Monoclinic Mn7Co5O16 from first principles

The starting structure is that of Mn11ZnO16 (C222), with Zn replaced by Co, and the Mn on one of its sites replaced by Co.

VASP relaxed the atoms and the lattice in PBE+U, with PBE PAW potentials (O, Mn_pv, Co), a 520 eV cutoff, Gaussian smearing of 0.05 eV, U = 3.9 eV on Mn d, U = 3.32 eV on Co d and 4×4×3 k-points along the computed cell's own vectors. r2SCAN was run once at that geometry, with no U, from the same starting spins. The spins are collinear and spin–orbit coupling is left out, so no moment has an orbital part. An atom's moment is the part within a sphere round it, so the atoms' moments needn't add up to the cell's. In a test, such moments on V to Ni lay typically 0.2 to 0.4 μB from measured ordered moments. In a test, a search of spin orders like the one below ended with antiparallel spins for three in four known antiferromagnets, and with parallel ones for seven in eight ferromagnets.

Computing times, on virtual CPUs of a shared server
Method | k-points | Work | Runs | Total CPU time
PBE+U (VASP) | 4×4×3 | 1 cell of 28 atoms, relaxed | 21 | 66 h
r2SCAN (VASP) | 4×4×3 | 1 cell of 28 atoms, fixed geometry | 1 | 6.2 h
A total includes any relaxation, mostly from another method's geometry, and further runs for band edges, spin states, other properties or references, whose cells and meshes can differ.

The relaxed crystal lies within 0.1 Å of the higher symmetry C222. In a test of crystals so near a higher symmetry, about one in twenty had stopped over 1 meV per atom short of its minimum. The PBE+U formation energy is against the pure elements, each relaxed by the same method but with no U on Mn or Co. It includes the fitted corrections of Wang et al. (2021) that the Materials Project uses: −0.687 eV for each O, −1.668 eV for each Mn and −1.638 eV for each Co. In a test on known compounds, such values lay typically 0.05 eV per atom from measured enthalpies, and over 0.18 in one case of ten. It doesn't show whether the crystal is stable against other compounds.

The crystal is monoclinic (C2). Its 28-atom cell in extended XYZ format, in Å:
28
Lattice="4.1017 -4.3577 -0.0001 4.1017 4.3577 0.0001 0 0.0002 8.374" pbc="T T T"
O 2.971 -1.32 5.28
O 4.997 -1.053 7.413
O 5.229 1.318 5.288
O 7.063 1.076 7.162
O 1.139 -1.075 7.154
O 3.213 -1.058 0.944
O 3.213 1.058 7.429
O 1.139 1.075 1.22
O 4.997 1.054 0.961
O 2.971 1.32 3.094
O 7.063 -1.076 1.212
O 0.906 -0.887 3.29
O 0.906 0.887 5.084
O 7.297 0.888 3.291
O 5.229 -1.318 3.086
O 7.297 -0.888 5.083
Mn 3.067 -1.109 7.293
Mn 5.134 1.114 7.306
Mn 5.134 -1.114 1.068
Mn 2.053 2.178 6.188
Mn 2.053 -2.177 2.186
Mn 3.067 1.109 1.081
Mn 4.103 0 4.187
Co 7.18 1.055 5.206
Co 1.021 -1.056 5.205
Co 1.021 1.056 3.169
Co 7.18 -1.055 3.168
Co 8.203 0 0

Spin moments in μB, in the same order of atoms:
PBE+U: −0.01 −0.05 0.02 0.04 −0.09 0.05 0.05 −0.09 −0.05 −0.01 0.04 −0.02 −0.02 −0.02 0.02 −0.02 3.87 −3.84 −3.84 4.53 4.53 3.87 −4.53 0.02 0.02 0.02 0.02 −2.68
r2SCAN: 0.00 −0.04 −0.01 0.01 −0.10 0.07 0.07 −0.10 −0.04 0.00 0.01 −0.01 −0.01 −0.02 −0.01 −0.02 3.74 −3.70 −3.70 4.37 4.37 3.74 −4.38 0.04 0.03 0.03 0.04 −2.61

Property | Method and value
Net spin moment of the 28-atom cell | PBE+U gives 2.00 μB, r2SCAN gives 2.00 μB
Formation energy | PBE+U gives −1.736 eV/atom
Volume | PBE+U gives 10.69 Å³ per atom

In PBE+U the state given has antiparallel spins that don't cancel, and a gap at the computed k-points. Its spins started with sizes of 5 μB on Mn and 0.6 μB on some of the Co. The crystal was first relaxed from a start with parallel spins, and two other patterns of signs were then tried at that geometry. The lower lay 17 meV per atom of Co or Mn below the first state, so it was relaxed in its turn and is the one given. The first had parallel spins, with a net moment of 34.00 μB for this cell. An order that wasn't tried may lie lower. The relaxation kept the symmetry of the atoms and their starting spins. Any distortions of under 0.02 Å were then averaged out. The crystal started in the space group C222 and ended in C2. That change may belong to this one state at 0 K, and need not be seen in a sample.